Relaxed structures: Th2P2SeS

Hydrostatic pressure was applied to Th2P2SeS. The atoms and the lattice relaxed at each pressure.

Th2P2SeS (P21/m), unstable to distortion according to a learned potential, relaxed in r2SCAN:
{"group": "P2_1/m", "cell": {"a": 8.132, "b": 4.035, "c": 8.27, "beta": 90.49}, "sites": [["P", "2e", 0.1021, 0.25, 0.004], ["P", "2e", 0.3451, 0.75, 0.008], ["S", "2e", 0.1272, 0.75, 0.6356], ["Se", "2e", 0.3751, 0.25, 0.3749], ["Th", "2e", 0.1181, 0.75, 0.2747], ["Th", "2e", 0.3755, 0.25, 0.7623]]}

Th2P2SeS (P21/m), unstable to distortion according to a learned potential, relaxed in PBEsol:
{"group": "P2_1/m", "cell": {"a": 7.973, "b": 3.96, "c": 8.198, "beta": 90.63}, "sites": [["P", "2e", 0.1101, 0.25, 0.0047], ["P", "2e", 0.3474, 0.75, 0.0076], ["S", "2e", 0.1291, 0.75, 0.637], ["Se", "2e", 0.3754, 0.25, 0.3732], ["Th", "2e", 0.1159, 0.75, 0.2758], ["Th", "2e", 0.3751, 0.25, 0.7538]]}

Th2P2SeS (P21/m), at 1 GPa, relaxed in r2SCAN:
{"group": "P2_1/m", "cell": {"a": 8.099, "b": 4.019, "c": 8.249, "beta": 90.52}, "sites": [["P", "2e", 0.1032, 0.25, 0.0041], ["P", "2e", 0.3453, 0.75, 0.008], ["S", "2e", 0.1275, 0.75, 0.6356], ["Se", "2e", 0.3752, 0.25, 0.375], ["Th", "2e", 0.1178, 0.75, 0.2749], ["Th", "2e", 0.3755, 0.25, 0.761]]}

Th2P2SeS (P21/m), at 1 GPa, relaxed in PBEsol:
{"group": "P2_1/m", "cell": {"a": 7.948, "b": 3.947, "c": 8.172, "beta": 90.64}, "sites": [["P", "2e", 0.1107, 0.25, 0.0047], ["P", "2e", 0.3478, 0.75, 0.0076], ["S", "2e", 0.1293, 0.75, 0.637], ["Se", "2e", 0.3754, 0.25, 0.3732], ["Th", "2e", 0.1158, 0.75, 0.2762], ["Th", "2e", 0.375, 0.25, 0.753]]}

Th2P2SeS (P21/m), at 2 GPa, relaxed in r2SCAN:
{"group": "P2_1/m", "cell": {"a": 8.069, "b": 4.005, "c": 8.228, "beta": 90.53}, "sites": [["P", "2e", 0.1042, 0.25, 0.0042], ["P", "2e", 0.3457, 0.75, 0.0079], ["S", "2e", 0.1278, 0.75, 0.6355], ["Se", "2e", 0.3752, 0.25, 0.3751], ["Th", "2e", 0.1176, 0.75, 0.275], ["Th", "2e", 0.3755, 0.25, 0.7599]]}

Th2P2SeS (P21/m), at 2 GPa, relaxed in PBEsol:
{"group": "P2_1/m", "cell": {"a": 7.923, "b": 3.936, "c": 8.148, "beta": 90.64}, "sites": [["P", "2e", 0.1112, 0.25, 0.0048], ["P", "2e", 0.3482, 0.75, 0.0075], ["S", "2e", 0.1295, 0.75, 0.6369], ["Se", "2e", 0.3754, 0.25, 0.3732], ["Th", "2e", 0.1157, 0.75, 0.2765], ["Th", "2e", 0.3749, 0.25, 0.7521]]}

Th2P2SeS (P21/m), at 3 GPa, relaxed in r2SCAN:
{"group": "P2_1/m", "cell": {"a": 8.041, "b": 3.991, "c": 8.207, "beta": 90.55}, "sites": [["P", "2e", 0.105, 0.25, 0.0043], ["P", "2e", 0.3458, 0.75, 0.008], ["S", "2e", 0.1281, 0.75, 0.6355], ["Se", "2e", 0.3753, 0.25, 0.3752], ["Th", "2e", 0.1174, 0.75, 0.2752], ["Th", "2e", 0.3756, 0.25, 0.759]]}

Th2P2SeS (P21/m), at 3 GPa, relaxed in PBEsol:
{"group": "P2_1/m", "cell": {"a": 7.9, "b": 3.925, "c": 8.124, "beta": 90.65}, "sites": [["P", "2e", 0.1115, 0.25, 0.0048], ["P", "2e", 0.3483, 0.75, 0.0076], ["S", "2e", 0.1296, 0.75, 0.6369], ["Se", "2e", 0.3754, 0.25, 0.3732], ["Th", "2e", 0.1156, 0.75, 0.2769], ["Th", "2e", 0.3749, 0.25, 0.7515]]}

Th2P2SeS (P21/m), at 4 GPa, relaxed in r2SCAN:
{"group": "P2_1/m", "cell": {"a": 8.015, "b": 3.978, "c": 8.186, "beta": 90.56}, "sites": [["P", "2e", 0.1058, 0.25, 0.0044], ["P", "2e", 0.3462, 0.75, 0.008], ["S", "2e", 0.1283, 0.75, 0.6355], ["Se", "2e", 0.3753, 0.25, 0.3752], ["Th", "2e", 0.1172, 0.75, 0.2754], ["Th", "2e", 0.3755, 0.25, 0.758]]}

Th2P2SeS (P21/m), at 4 GPa, relaxed in PBEsol:
{"group": "P2_1/m", "cell": {"a": 7.879, "b": 3.914, "c": 8.101, "beta": 90.67}, "sites": [["P", "2e", 0.1118, 0.25, 0.0049], ["P", "2e", 0.3482, 0.75, 0.0077], ["S", "2e", 0.1299, 0.75, 0.6369], ["Se", "2e", 0.3754, 0.25, 0.3732], ["Th", "2e", 0.1154, 0.75, 0.2773], ["Th", "2e", 0.375, 0.25, 0.7511]]}
